Relaxed structures: BaSnO3

In BaSnO3, one Sn atom in 6 was replaced by Al, Ga or In. All runs used one cell of 30 atoms, in which the atoms and the lattice relaxed.

BaSnO3 (Imma), relaxed in SG4 (VASP):
{"group": "Imma", "cell": {"a": 5.831, "b": 8.241, "c": 5.84}, "sites": [["Ba", "4e", 0, 0.25, 0.4998], ["O", "4e", 0, 0.25, 0.978], ["O", "8g", 0.25, 0.0111, 0.25], ["Sn", "4a", 0, 0, 0]]}

Al substituting for Sn in BaSnO3 (Imma), 1 in 6, relaxed in PBEsol (our DFT code):
{"group": "Immm", "cell": {"a": 5.773, "b": 8.194, "c": 17.335}, "sites": [["Al", "2d", 0, 0.5, 0], ["Ba", "4h", 0, 0.2463, 0.5], ["Ba", "8l", 0, 0.2526, 0.1639], ["O", "4g", 0, 0.257, 0], ["O", "8l", 0, 0.2498, 0.3349], ["O", "8m", 0.2406, 0.5, 0.0794], ["O", "8m", 0.2493, 0, 0.084], ["O", "8m", 0.2495, 0.5, 0.248], ["Sn", "2a", 0, 0, 0], ["Sn", "4i", 0, 0, 0.3371], ["Sn", "4j", 0, 0.5, 0.3323]]}

Al substituting for Sn in BaSnO3 (Imma), 1 in 6, relaxed in r2SCAN (our DFT code) (doubtful):
{"group": "Immm", "cell": {"a": 5.788, "b": 8.216, "c": 17.38}, "sites": [["Al", "2d", 0, 0.5, 0], ["Ba", "4h", 0, 0.2463, 0.5], ["Ba", "8l", 0, 0.2524, 0.1641], ["O", "4g", 0, 0.2566, 0], ["O", "8l", 0, 0.2498, 0.3346], ["O", "8m", 0.2411, 0.5, 0.0796], ["O", "8m", 0.2494, 0, 0.0839], ["O", "8m", 0.2496, 0.5, 0.2483], ["Sn", "2a", 0, 0, 0], ["Sn", "4i", 0, 0, 0.3367], ["Sn", "4j", 0, 0.5, 0.3325]]}

Ga substituting for Sn in BaSnO3 (Imma), 1 in 6, spin-polarized, relaxed in PBEsol (our DFT code):
{"group": "Immm", "cell": {"a": 5.797, "b": 8.218, "c": 17.407}, "sites": [["Ba", "4h", 0, 0.2449, 0.5], ["Ba", "8l", 0, 0.253, 0.1638], ["Ga", "2d", 0, 0.5, 0], ["O", "4g", 0, 0.2527, 0], ["O", "8l", 0, 0.2502, 0.3339], ["O", "8m", 0.2457, 0.5, 0.0815], ["O", "8m", 0.2495, 0.5, 0.249], ["O", "8m", 0.2497, 0, 0.0839], ["Sn", "2a", 0, 0, 0], ["Sn", "4i", 0, 0, 0.335], ["Sn", "4j", 0, 0.5, 0.3328]]}

Ga substituting for Sn in BaSnO3 (Imma), 1 in 6, spin-polarized, relaxed in r2SCAN (our DFT code) (doubtful):
{"group": "Immm", "cell": {"a": 5.815, "b": 8.234, "c": 17.453}, "sites": [["Ba", "4h", 0, 0.2445, 0.5], ["Ba", "8l", 0, 0.2529, 0.1642], ["Ga", "2d", 0, 0.5, 0], ["O", "4g", 0, 0.2529, 0], ["O", "8l", 0, 0.2501, 0.3339], ["O", "8m", 0.2461, 0.5, 0.0817], ["O", "8m", 0.2497, 0, 0.0836], ["O", "8m", 0.2497, 0.5, 0.2493], ["Sn", "2a", 0, 0, 0], ["Sn", "4i", 0, 0, 0.3346], ["Sn", "4j", 0, 0.5, 0.333]]}

In substituting for Sn in BaSnO3 (Imma), 1 in 6, relaxed in PBEsol (our DFT code):
{"group": "C2/m", "cell": {"a": 10.145, "b": 17.588, "c": 5.859, "beta": 125.27}, "sites": [["Ba", "4i", 0.247, 0.5, 0.2468], ["Ba", "8j", 0.2485, 0.3348, 0.7483], ["In", "2d", 0, 0.5, 0.5], ["O", "4i", 0.2426, 0, 0.2202], ["O", "8j", 0.0103, 0.4137, 0.2546], ["O", "8j", 0.0108, 0.2491, 0.2602], ["O", "8j", 0.0115, 0.0838, 0.2632], ["O", "8j", 0.2487, 0.1685, 0.7701], ["Sn", "2a", 0, 0, 0], ["Sn", "4g", 0, 0.3317, 0], ["Sn", "4h", 0, 0.1666, 0.5]]}

In substituting for Sn in BaSnO3 (Imma), 1 in 6, relaxed in SG4 (VASP):
{"group": "C2/m", "cell": {"a": 10.152, "b": 17.602, "c": 5.862, "beta": 125.26}, "sites": [["Ba", "4i", 0.247, 0.5, 0.2468], ["Ba", "8j", 0.2485, 0.3348, 0.7483], ["In", "2d", 0, 0.5, 0.5], ["O", "4i", 0.2426, 0, 0.2225], ["O", "8j", 0.0092, 0.4137, 0.2535], ["O", "8j", 0.0097, 0.2491, 0.2591], ["O", "8j", 0.0103, 0.0838, 0.2619], ["O", "8j", 0.2487, 0.1686, 0.7679], ["Sn", "2a", 0, 0, 0], ["Sn", "4g", 0, 0.3317, 0], ["Sn", "4h", 0, 0.1665, 0.5]]}
